Computed properties of Ta4Ir5Sb5 (I-4)

The starting structure is a calculated one from the Open Quantum Materials Database.

VASP relaxed the cell in HSE06, with PBE PAW potentials (Sb_GW, Ta_pv, Ir), a 450 eV cutoff, Gaussian smearing of 0.02 eV, 25% exact exchange screened at 0.2 1/Å, and energies, forces and stresses corrected to twice the k-points along each axis by r2SCAN's change. A copy was also relaxed with r2SCAN (VASP).

Computing times, on virtual CPUs of a shared Intel Xeon server
Method | k-points | One run
HSE06 (VASP) | 3×3×3 | 16 min on 16 CPUs
r2SCAN (VASP) | 5×5×5 | 5.3 min on 2 CPUs
TASK (VASP) | 5×5×5 | 3.9 min on 2 CPUs
mBJ (VASP) | 5×5×5 | 24 min on 2 CPUs
revM11 (VASP) | 3×3×3 | 18 min on 16 CPUs
One run is the wall time to compute the 14-atom cell from scratch, at fixed geometry with those k-points, plus any analysis of its bands, orbitals and charges, which differs between methods. Semilocal runs correct the energies, forces and stresses of HSE06 (VASP) for a coarse k-mesh, and a single run's time leaves them out.

Spin-orbit coupling is left out of the properties listed below, though the crystal holds Ir and Sb. The HSE06 k-mesh is coarse, which can put its gap about 0.05 eV off.

Band gap (eV): HSE06 gives 1.59, r2SCAN gives 1.14
Formation energy (eV/atom): HSE06 gives −0.712, r2SCAN gives −0.598
Volume per atom (Å³): HSE06 gives 20.77, r2SCAN gives 21.08

In HSE06 the gap is indirect. revM11 typically makes a semiconductor's gap 4.3 eV too wide. The hybrid revM11 in the program VASP disagrees on the band gap, giving 6.06 eV. The machine-learned potential MACE-MPA-0+D3(BJ) disagrees on the formation energy, giving −0.223 eV/atom.

At 0 K, the machine-learned potential MACE-MPA-0+D3(BJ) finds no imaginary vibration at the zone centre.

The crystal is tetragonal (I-4). Its primitive cell in POSCAR format:
Ta4Ir5Sb5
1.0
-4.8454 4.8454 3.0967
4.8454 -4.8454 3.0967
4.8454 4.8454 -3.0967
Sb Ta Ir
5 4 5
Direct
0.75 0.25 0.5
0.3325 0.4613 0.3076
0.975 0.6675 0.1287
0.1537 0.025 0.6924
0.5387 0.8463 0.8713
0.8438 0.9447 0.296
0.4522 0.1562 0.101
0.6487 0.5478 0.704
0.0553 0.3513 0.899
0 0 0
0.6319 0.2377 0.8231
0.1912 0.3681 0.6059
0.4146 0.8088 0.1769
0.7623 0.5854 0.3941